Orthorhombic FeInF5 from first principles

The starting structure is that of MnAlF5 (Cmcm), with Mn replaced by Fe, and Al replaced by In.

VASP relaxed the atoms and the lattice in PBE+U, with PBE PAW potentials (F, Fe_pv, In_d), a 520 eV cutoff, Gaussian smearing of 0.05 eV, U = 5.3 eV on Fe d and 4×3×2 k-points along the computed cell's own vectors. r2SCAN was run once at that geometry, with no U, from the same starting spins. The spins are collinear and spin–orbit coupling is left out, so no moment has an orbital part. An atom's moment is the part within a sphere round it, so the atoms' moments needn't add up to the cell's. In a test, such moments on V to Ni lay typically 0.2 to 0.4 μB from measured ordered moments. In a test, a search of spin orders like the one below ended with antiparallel spins for three in four known antiferromagnets, and with parallel ones for seven in eight ferromagnets.

Computing times, on virtual CPUs of a shared server
Method | k-points | Work | Runs | Total CPU time
PBE+U (VASP) | 4×3×2 | 1 cell of 28 atoms, relaxed | 7 | 12 h
r2SCAN (VASP) | 4×3×2 | 1 cell of 28 atoms, fixed geometry | 1 | 2.4 h
A total includes any relaxation, mostly from another method's geometry, and further runs for band edges, spin states, other properties or references, whose cells and meshes can differ.

A machine-learned potential finds that the relaxed structure, once disturbed, distorts and gains about 28 meV per atom or more. The PBE+U formation energy is against the pure elements, each relaxed by the same method but with no U on Fe. It includes the fitted corrections of Wang et al. (2021) that the Materials Project uses: −0.462 eV for each F and −2.256 eV for each Fe. In a test on known compounds, such values lay typically 0.05 eV per atom from measured enthalpies, and over 0.18 in one case of ten. It doesn't show whether the crystal is stable against other compounds.

The crystal is orthorhombic (Cmcm). Its 28-atom cell in extended XYZ format, in Å:
28
Lattice="2.0181 -5.2855 0 6.0542 5.2855 0 0 0 10.2879" pbc="T T T"
F 2.018 -1.863 7.716
F 4.036 -3.423 2.572
F 2.018 -4.532 1.007
F 4.036 -0.753 9.281
F 2.018 -1.581 4.006
F 2.018 1.581 6.282
F 2.018 1.581 9.15
F 2.018 -1.581 1.138
F 2.018 -4.532 4.137
F 4.036 -0.753 6.151
F 4.036 3.423 7.716
F 6.054 1.863 2.572
F 4.036 0.753 1.007
F 6.054 4.532 9.281
F 6.054 -1.581 4.006
F 6.054 1.581 6.282
F 6.054 1.581 9.15
F 6.054 -1.581 1.138
F 4.036 0.753 4.137
F 6.054 4.532 6.151
Fe 2.018 0 0
Fe 2.018 0 5.144
Fe 6.054 0 0
Fe 6.054 0 5.144
In 4.036 -2.174 7.716
In 2.018 -3.112 2.572
In 6.054 3.112 7.716
In 4.036 2.174 2.572

Spin moments in μB, in the same order of atoms:
PBE+U: 0.00 0.00 0.00 0.00 −0.02 −0.02 0.02 0.02 0.00 0.00 0.00 0.00 0.00 0.00 0.02 0.02 −0.02 −0.02 0.00 0.00 3.79 −3.79 −3.79 3.79 0.00 0.00 0.00 0.00
r2SCAN: 0.00 0.00 0.00 0.00 −0.04 −0.04 0.04 0.04 0.00 0.00 0.00 0.00 0.00 0.00 0.04 0.04 −0.04 −0.04 0.00 0.00 3.72 −3.72 −3.72 3.72 0.00 0.00 0.00 0.00

Net spin moment of the 28-atom cell: PBE+U gives 0.00 μB, r2SCAN gives 0.00 μB
Formation energy: PBE+U gives −2.669 eV/atom
Volume: PBE+U gives 15.68 Å³ per atom

In PBE+U the state given has antiparallel spins that cancel, and a gap at the computed k-points. Its spins started with sizes of 5 μB on Fe. The cell was doubled to hold this order. The crystal was first relaxed from a start with parallel spins, and two other patterns of signs were then tried at that geometry. The lower lay 3 meV per atom of Fe below the first state, so it was relaxed in its turn and is the one given. The first had parallel spins, with a net moment of 16.00 μB for this cell. So small a difference leaves the true order open. The relaxation kept the symmetry of the atoms and their starting spins. Any distortions of under 0.02 Å were then averaged out.